MoCu8 (I4/mmm)

MoCu8 was derived from MoNi8 (I4/mmm) by replacing Ni by Cu.

Quantum ESPRESSO relaxed the cell in PBEsol, with GBRV 1.5 ultrasoft PBEsol pseudopotentials, cutoffs of 50 Ry for the orbitals and 400 Ry for the density, and Gaussian smearing of 0.1 eV. A copy was also relaxed with the machine-learned potential PET-OMat-S.

Computing times, on virtual CPUs of a shared Intel Xeon server
Method | k-points | One run
PBEsol (Quantum ESPRESSO) | 9×9×9 | 4.5 min on 8 CPUs
r2SCAN (VASP) | 9×9×9 | not given
PET-OMat-S | n/a | under 1 s on 1 CPU
One run is the wall time to compute the 9-atom cell from scratch, at fixed geometry with those k-points, plus any analysis of its bands, orbitals and charges, which differs between methods.

The cell's proportions changed by 67% as it relaxed. A machine-learned potential finds that this structure, once disturbed, distorts and gains at least 41 meV per atom. The density of states is a broadened average over interpolated bands, and can be 20% or more from the value at the Fermi level itself.

The crystal is tetragonal, I4/mmm (No. 139), with a = 9.092 Å, c = 2.588 Å. Its sites are Cu 8h (0.328, 0.328, 0), 8i (0, 0.333, 0); Mo 2a (0, 0, 0).

Property | PBEsol | PET-OMat-S
Formation energy (eV/atom) | 0.164 | 0.166
Volume per atom (Å³) | 11.88 | 12.42
Density of states at E_F (states/eV per atom) | 0.49 | n/a

It has no band gap in PBEsol, and the states at the Fermi level are mainly Mo d and Cu d. The force field EAM has no result, as it relaxes the crystal to another structure.

At 0 K, PET-OMat-S finds it unstable, with imaginary vibration at the zone centre (down to 66i cm⁻¹). In PBEsol it is unstable against its elements.